Trigonal SrYZn2Si2 from first principles

This crystal was derived from SrLaZn2Si2 (P-3m1) by replacing La by Y.

Our DFT code relaxed the cell in r2SCAN, with our DFT code's soft PAW datasets, plane waves to 500 eV, Gaussian smearing of 0.1 eV. A copy was also relaxed with PBEsol (our DFT code).

Computing times, on virtual CPUs of a shared AMD EPYC server
Method | k-points | One run
r2SCAN (our DFT code) | 10×10×4 | 41 s on 1 CPU
PBEsol (our DFT code) | 10×10×4 | 24 s on 1 CPU
MS0 (VASP) | 10×10×4 | not given
MS2 (GPAW) | 10×10×4 | not given
HSE06 (our DFT code) | 8×8×3 | 47 s on 2 CPUs
HSE12s (our DFT code) | 8×8×3 | 52 s on 2 CPUs
One run is the wall time to compute the 6-atom cell from scratch, at fixed geometry with those k-points, plus any analysis of its bands, orbitals and charges, which differs between methods.

The plasma energy is the unscreened one, from the bands' slopes on the Fermi surface, which was sampled on a fine grid of its own, and not on the k-mesh. It is not the plasmon's energy, which is shifted by transitions between bands. Among metals that have been measured, Drude fits to optical data mostly come within 10% of such values for simple and noble metals. They are up to about 40% lower for transition metals and their compounds, and lower still for strongly correlated ones. The mean over directions is a root mean square, and can be far from the value in any one direction: here the values in the basal plane and along c differ by a factor of up to 3.4. The resistivity is only the part that phonons cause in a perfect, ordered crystal, by the Boltzmann equation with harmonic phonons and no thermal expansion. In tests, half of 74 compounds measured 1.1 to 2 times r2SCAN's value, or 1.2 to 2.1 times PBEsol's, in part from their defects. A quarter measured more, carbides often several times as much, and a few about a third less than was computed. The mean over directions is the inverse of the mean conductivity, and is near a polycrystal's value.

Method | Formation energy (eV/atom) | Volume per atom (Å³) | Resistivity from phonons at 300 K (mean over directions), in μΩ cm | Drude plasma energy (mean over directions), in eV
r2SCAN | −0.613 | 21.64 | 50.8 | 2.77
PBEsol | −0.569 | 20.98 | 44.0 | 3.09

It has no band gap in r2SCAN. It has none in HSE06 or HSE12s either.

At 0 K, r2SCAN finds no imaginary vibration in a supercell of 192 atoms.

The crystal is trigonal (P-3m1). Its primitive cell in POSCAR format:
SrYZn2Si2
1.0
4.1586 0 0
-2.0793 3.6014 0
0 0 8.6674
Si Zn Sr Y
2 2 1 1
Direct
0.3333 0.6667 0.7284
0.6667 0.3333 0.2716
0.3333 0.6667 0.277
0.6667 0.3333 0.723
0 0 0
0 0 0.5